Relaxed structures: AuAg

In AuAg, every Au atom was replaced by Li, Zn or Cd. Each began in the structure of AuAg, and the atoms and the lattice relaxed within its symmetry.

AuAg (R-3m), relaxed in BEEF-vdW (VASP):
{"group": "R-3m", "cell": {"a": 2.981, "c": 14.458}, "sites": [["Ag", "3a", 0, 0, 0], ["Au", "3b", 0, 0, 0.5]]}

AuAg (R-3m), relaxed in r2SCAN+D3(BJ)-ATM+SOC (our DFT code):
{"group": "R-3m", "cell": {"a": 2.895, "c": 14.114}, "sites": [["Ag", "3a", 0, 0, 0], ["Au", "3b", 0, 0, 0.5]]}

LiAg (R-3m), relaxed in r2SCAN (our DFT code):
{"group": "R-3m", "cell": {"a": 2.894, "c": 13.442}, "sites": [["Ag", "3a", 0, 0, 0], ["Li", "3b", 0, 0, 0.5]]}

LiAg (R-3m), relaxed in PBEsol (our DFT code):
{"group": "R-3m", "cell": {"a": 2.863, "c": 13.322}, "sites": [["Ag", "3a", 0, 0, 0], ["Li", "3b", 0, 0, 0.5]]}

LiAg (R-3m), relaxed in LDA (VASP):
{"group": "R-3m", "cell": {"a": 2.823, "c": 13.114}, "sites": [["Ag", "3a", 0, 0, 0], ["Li", "3b", 0, 0, 0.5]]}

LiAg (R-3m), relaxed in BEEF-vdW (VASP):
{"group": "R-3m", "cell": {"a": 2.979, "c": 13.372}, "sites": [["Ag", "3a", 0, 0, 0], ["Li", "3b", 0, 0, 0.5]]}

LiAg (R-3m), relaxed in r2SCAN+D3(BJ)-ATM+SOC (our DFT code):
{"group": "R-3m", "cell": {"a": 2.875, "c": 13.284}, "sites": [["Ag", "3a", 0, 0, 0], ["Li", "3b", 0, 0, 0.5]]}

ZnAg (R-3m), relaxed in r2SCAN (our DFT code):
{"group": "R-3m", "cell": {"a": 2.858, "c": 13.354}, "sites": [["Ag", "3a", 0, 0, 0], ["Zn", "3b", 0, 0, 0.5]]}

ZnAg (R-3m), relaxed in BEEF-vdW (VASP):
{"group": "R-3m", "cell": {"a": 2.934, "c": 13.739}, "sites": [["Ag", "3a", 0, 0, 0], ["Zn", "3b", 0, 0, 0.5]]}

ZnAg (R-3m), relaxed in r2SCAN+D3(BJ)-ATM+SOC (our DFT code):
{"group": "R-3m", "cell": {"a": 2.846, "c": 13.294}, "sites": [["Ag", "3a", 0, 0, 0], ["Zn", "3b", 0, 0, 0.5]]}

CdAg (R-3m), relaxed in r2SCAN (our DFT code) (doubtful: two programs disagree under PBEsol):
{"group": "R-3m", "cell": {"a": 3.017, "c": 14.334}, "sites": [["Ag", "3a", 0, 0, 0], ["Cd", "3b", 0, 0, 0.5]]}

CdAg (R-3m), relaxed in PBEsol (our DFT code) (doubtful: two programs disagree under PBEsol):
{"group": "R-3m", "cell": {"a": 2.982, "c": 14.164}, "sites": [["Ag", "3a", 0, 0, 0], ["Cd", "3b", 0, 0, 0.5]]}

CdAg (R-3m), relaxed in LDA (VASP):
{"group": "R-3m", "cell": {"a": 2.944, "c": 14.021}, "sites": [["Ag", "3a", 0, 0, 0], ["Cd", "3b", 0, 0, 0.5]]}

CdAg (R-3m), relaxed in BEEF-vdW (VASP):
{"group": "R-3m", "cell": {"a": 3.1, "c": 14.725}, "sites": [["Ag", "3a", 0, 0, 0], ["Cd", "3b", 0, 0, 0.5]]}

CdAg (R-3m), relaxed in r2SCAN+D3(BJ)-ATM+SOC (our DFT code):
{"group": "R-3m", "cell": {"a": 2.999, "c": 14.268}, "sites": [["Ag", "3a", 0, 0, 0], ["Cd", "3b", 0, 0, 0.5]]}

ZnAg (R-3m), held on the lattice of AuAg, relaxed in r2SCAN (our DFT code):
{"group": "R-3m", "cell": {"a": 2.916, "c": 14.166}, "sites": [["Ag", "3a", 0, 0, 0], ["Zn", "3b", 0, 0, 0.5]]}

ZnAg (R-3m), held on the lattice of AuAg, relaxed in PBEsol (our DFT code):
{"group": "R-3m", "cell": {"a": 2.882, "c": 14.02}, "sites": [["Ag", "3a", 0, 0, 0], ["Zn", "3b", 0, 0, 0.5]]}

ZnAg (R-3m), held on the lattice of AuAg, relaxed in LDA (VASP):
{"group": "R-3m", "cell": {"a": 2.856, "c": 13.883}, "sites": [["Ag", "3a", 0, 0, 0], ["Zn", "3b", 0, 0, 0.5]]}

ZnAg (R-3m), held on the lattice of AuAg, relaxed in BEEF-vdW (VASP):
{"group": "R-3m", "cell": {"a": 2.981, "c": 14.459}, "sites": [["Ag", "3a", 0, 0, 0], ["Zn", "3b", 0, 0, 0.5]]}

ZnAg (R-3m), held on the lattice of AuAg, relaxed in r2SCAN+D3(BJ)-ATM+SOC (our DFT code):
{"group": "R-3m", "cell": {"a": 2.895, "c": 14.112}, "sites": [["Ag", "3a", 0, 0, 0], ["Zn", "3b", 0, 0, 0.5]]}
